Computed properties of PbCd5Se3S2Te (Cm)

This crystal was modelled from MgCd5Se5Te (Cm; itself made from CdSe by substitution) by replacing Mg by Pb, then replacing 40% of the Se by S in an ordered pattern.

How was it computed?
Structure relaxed by PBEsol in the program VASP. Also run on that structure: the hybrid HSE06@PBE (GPAW).

Computing times, on virtual CPUs of a shared server
Method | k-points | One run
PBEsol (VASP) | 6×6×2 | not given
HSE06@PBE (GPAW) | 3×3×1 | 2.2 min on 4 CPUs
One run is the wall time to compute the 12-atom cell from scratch, at fixed geometry with those k-points, plus any analysis of its bands, orbitals and charges, which differs between methods.

The HSE06@PBE k-mesh misses a band edge, which was reached by a step of 0.10 eV along the PBEsol bands. Spin-orbit coupling is left out of the properties listed below, though the crystal holds Pb and Te. The formation energy's elemental references include the S8 molecule.

What does the calculation predict?
Property | Method and value
Band gap (eV) | PBEsol gives 0.65, HSE06@PBE gives 1.38
Formation energy (eV/atom) | PBEsol gives −0.471
Volume per atom (Å³) | PBEsol gives 29.45
Harmonic-mean electron mass (m_e) | PBEsol gives 0.244

In PBEsol the gap is indirect; the valence edge is mainly Se p and S p.

What is known of its stability?
At 0 K, the machine-learned potential PET-OMat-S+D3(BJ) finds a vibration that is very soft or unstable. Its PBEsol energy of mixing from PbCd5Se5Te and PbCd5S5Te in the Cm structure is +6 meV/atom.

Where are the atoms?
The crystal is monoclinic (Cm). Its primitive cell in POSCAR format:
PbCd5Se3S2Te
1.0
-7.3643 -2.1581 -0.06
-7.3643 2.1581 -0.06
5.2692 0 -11.0763
Pb S Se Cd Te
1 2 3 5 1
Direct
0.3345 0.3345 0.6825
0.5136 0.5136 0.893
0.4996 0.4996 0.3724
0.8342 0.8342 0.5291
0.8374 0.8374 0.0335
0.1413 0.1413 0.7055
0.0022 0.0022 0.9954
0.9953 0.9953 0.4848
0.6586 0.6586 0.3406
0.3485 0.3485 0.166
0.6601 0.6601 0.8383
0.1747 0.1747 0.2089